Relaxed structures: Co4PdPt

In Co4PdPt, the spins of the Co atoms were started parallel, alternating in sign from one plane of Co to the next, or absent. Indices refer to the conventional cell of the ordered crystal (Cm). The atoms, the lattice and the sizes of the moments relaxed in each state.

Co4PdPt (Cm), spins ferromagnetic, relaxed in r2SCAN:
{"group": "Cm", "cell": {"a": 8.554, "b": 2.63, "c": 7.281, "beta": 114.11}, "sites": [["Co", "2a", 0, 0, 0.517], ["Co", "2a", 0.1638, 0.5, 0.8127], ["Co", "2a", 0.3339, 0, 0.1661], ["Co", "2a", 0.3344, 0, 0.6684], ["Pd", "2a", 0.1686, 0.5, 0.3461], ["Pt", "2a", 0.4993, 0.5, 0.9897]]}

Co4PdPt (Cm), no spin, relaxed in r2SCAN:
{"group": "Cm", "cell": {"a": 8.354, "b": 2.597, "c": 7.179, "beta": 114.3}, "sites": [["Co", "2a", 0.1659, 0.5, 0.3326], ["Co", "2a", 0.1661, 0.5, 0.8351], ["Co", "2a", 0.336, 0, 0.1822], ["Co", "2a", 0.4991, 0.5, 0.4844], ["Pd", "2a", 0.3295, 0, 0.654], ["Pt", "2a", 0.0035, 0, 0.0118]]}
